Relaxed structures: Ca2TiMnO6

In Ca2TiMnO6, every Ca atom was replaced by Mg or Sr. Each began in the structure of Ca2TiMnO6, and the atoms and the lattice relaxed within its symmetry.

Sr2TiMnO6 (P4/mmm), held on the lattice of Ca2TiMnO6, spin-polarized, relaxed in PBEsol (VASP):
{"group": "P4/mmm", "cell": {"a": 3.792, "c": 7.53}, "sites": [["Mn", "1b", 0, 0, 0.5], ["O", "2e", 0, 0.5, 0.5], ["O", "2f", 0, 0.5, 0], ["O", "2g", 0, 0, 0.2558], ["Sr", "2h", 0.5, 0.5, 0.2557], ["Ti", "1a", 0, 0, 0]]}
